Cs2VO3F (Pnma)

The starting structure is that of Cs2PO3F (Pnma), with P replaced by V.

Method
VASP relaxed the atoms and the lattice in PBE+U, with PBE PAW potentials (O, F, V_pv, Cs_sv), a 520 eV cutoff, Gaussian smearing of 0.05 eV, U = 3.25 eV on V d and 3×4×2 k-points along the computed cell's own vectors. r2SCAN was run once at that geometry, with no U, from the same starting spins. The spins are collinear and spin–orbit coupling is left out, so no moment has an orbital part. An atom's moment is the part within a sphere round it, so the atoms' moments needn't add up to the cell's.

Computing times, on virtual CPUs of a shared Intel Xeon server
Method | k-points | Work | Runs | Total CPU time
PBE+U (VASP) | 3×4×2 | 1 cell of 28 atoms, relaxed | 4 | 5.1 h
r2SCAN (VASP) | 3×4×2 | 1 cell of 28 atoms, fixed geometry | 1 | 3.3 h
A total includes any relaxation, mostly from another method's geometry, and further runs for band edges, spin states, other properties or references, whose cells and meshes can differ.

The PBE+U formation energy is against the pure elements, each relaxed by the same method but with no U on V. It includes the fitted corrections of Wang et al. (2021) that the Materials Project uses: −0.687 eV for each O, −0.462 eV for each F and −1.700 eV for each V. In a test on known compounds, such values lay typically 0.05 eV per atom from measured enthalpies, and over 0.18 in one case of ten. It doesn't show whether the crystal is stable against other compounds.

Results
Property | Method and value
Net spin moment of the 28-atom cell | PBE+U gives 0.00 μB, r2SCAN gives 0.01 μB
Formation energy | PBE+U gives −2.561 eV/atom
Volume | PBE+U gives 23.72 Å³ per atom

In PBE+U the state given has no atom with a moment of 0.1 μB or more, and a gap at the computed k-points. Its spins started with sizes of 3 μB on V. The crystal was first relaxed from a start with parallel spins, and two other patterns of signs were then tried at that geometry. Both ended with much the same moments as the first. An order that wasn't tried may lie lower. The relaxation kept the symmetry of the atoms and their starting spins. Any distortions of under 0.02 Å were then averaged out.

Structure
The crystal is orthorhombic (Pnma). Its 28-atom cell in fractional coordinates:
a, b, c = 8.703, 6.635, 11.502 Å; α, β, γ = 90°, 90°, 90°
O 0.1826 0.75 0.0465
O 0.8174 0.25 0.9535
O 0.3174 0.25 0.5465
O 0.6826 0.75 0.4535
O 0.2278 0.9616 0.8384
O 0.7722 0.4616 0.1616
O 0.7278 0.5384 0.6616
O 0.2722 0.0384 0.3384
O 0.7722 0.0384 0.1616
O 0.2278 0.5384 0.8384
O 0.2722 0.4616 0.3384
O 0.7278 0.9616 0.6616
F 0.9859 0.75 0.5595
F 0.0141 0.25 0.4405
F 0.5141 0.25 0.0595
F 0.4859 0.75 0.9405
V 0.7263 0.25 0.0852
V 0.2737 0.75 0.9148
V 0.2263 0.25 0.4148
V 0.7737 0.75 0.5852
Cs 0.5072 0.25 0.7859
Cs 0.4928 0.75 0.2141
Cs 0.0072 0.25 0.7141
Cs 0.9928 0.75 0.2859
Cs 0.6684 0.25 0.4265
Cs 0.3316 0.75 0.5735
Cs 0.1684 0.25 0.0735
Cs 0.8316 0.75 0.9265

Spin moments in μB, in the same order of atoms:
PBE+U: 0.00 0.00 0.00 0.00 0.00 0.00 0.00 0.00 0.00 0.00 0.00 0.00 0.00 0.00 0.00 0.00 0.00 0.00 0.00 0.00 0.00 0.00 0.00 0.00 0.00 0.00 0.00 0.00
r2SCAN: 0.00 0.00 0.00 0.00 0.00 0.00 0.00 0.00 0.00 0.00 0.00 0.00 0.00 0.00 0.00 0.00 0.00 0.00 0.00 0.00 0.00 0.00 0.00 0.00 0.00 0.00 0.00 0.00